Monoclinic ZrTaNbN3 from first principles

This crystal was built from ZrTaNbN3 (Imm2; itself made from NbN by substitution) by rearranging the Zr and Nb atoms into a pattern of space group C2/m.

How was it computed?
Structure relaxed by PBE in the program VASP. Relaxed separately: the machine-learned potential PET-MAD-S 1.6.

Computing times, on virtual CPUs of a shared server
Method | k-points | One run
PBE (VASP) | 6×6×6 | 4 min on 2 CPUs
PET-MAD-S 1.6 | n/a | under 1 s on 1 CPU
One run is the wall time to compute the 12-atom cell from scratch, at fixed geometry with those k-points, plus any analysis of its bands, orbitals and charges, which differs between methods.

A machine-learned potential finds that this structure, once disturbed, distorts and gains at least 9 meV per atom. The density of states is a broadened average over interpolated bands, and can be 20% or more from the value at the Fermi level itself.

Where are the atoms?
The crystal is monoclinic (C2/m). Its primitive cell in POSCAR format:
ZrTaNbN3
1.0
-3.2099 4.4849 0
3.1554 4.4468 0
1.605 -2.2424 -4.7348
N Zr Nb Ta
6 2 2 2
Direct
0.9979 0.9887 0.9799
0.4819 0.5113 0.9799
0.8367 0.4902 0.6514
0.3147 0.0098 0.6514
0.6694 0.9887 0.3229
0.1534 0.5113 0.3229
0.2494 0.25 0.9988
0.902 0.25 0.3039
0.7293 0.75 0.9585
0.4221 0.75 0.3442
0.5757 0.25 0.6514
0.0757 0.75 0.6514

What does the calculation predict?
Method | Formation energy (eV/atom) | Volume per atom (Å³) | Bulk modulus (GPa) | Density of states within 0.4 eV of E_F (states/eV per atom)
PBE | −1.226 | 11.22 | n/a | 0.36
PET-MAD-S 1.6 | −1.373 | 11.27 | 238 | n/a

It has no band gap in PBE, and the states at the Fermi level are mainly Nb d and Ta d. Local-orbital LDA in the program SIESTA disagrees on the formation energy, giving −1.864 eV/atom.

What is known of its stability?
At 0 K, PET-MAD-S 1.6 finds it unstable, with imaginary vibration at the zone centre (down to 181i cm⁻¹). In PBE another ordering, of space group C2/c, lies 8 meV/atom lower.